Crystal record: TiMoS3Se (P3m1)

The starting structure is that of MoS2 (P6_3/mmc), with 1/2 of the Mo replaced by Ti and 1/4 of the S replaced by Se in one ordered arrangement.

PBE+D3(BJ): plane-wave DFT (VASP), gave the structure

Computing times, on virtual CPUs of a shared server
Method | k-points | One run
PBE+D3(BJ) (VASP) | 12×12×3 | not given
r2SCAN (GPAW) | 12×12×3 | 4.2 min on 4 CPUs
One run is the wall time to compute the 6-atom cell from scratch, at fixed geometry with those k-points, plus any analysis of its bands, orbitals and charges, which differs between methods.

The density of states is a broadened average over interpolated bands, and can be 20% or more from the value at the Fermi level itself. The orbitals' densities at the program's own Fermi level add up to more than the PBE+D3(BJ) density of states. Two such values in three are over 10% too low, and some by half. The formation energy's elemental references include the S8 molecule.

The crystal is trigonal (P3m1). Its primitive cell in extended XYZ format, in Å:
6
Lattice="1.6276 -2.8191 0 -3.2552 0 0 0 0 -11.9494" pbc="T T T"
S 0 -1.879 -4.531
S -1.628 -0.94 -7.361
S 0 -1.879 -1.503
Ti -1.628 -0.94 -3.022
Se -1.628 -0.94 -10.566
Mo 0 -1.879 -8.865

Method | Formation energy (eV/atom) | Volume per atom (Å³) | Density of states at E_F (states/eV per atom)
PBE+D3(BJ) | −1.049 | 18.28 | 0.27

It has no band gap in PBE+D3(BJ), and the states at the Fermi level are mainly Ti d and S p.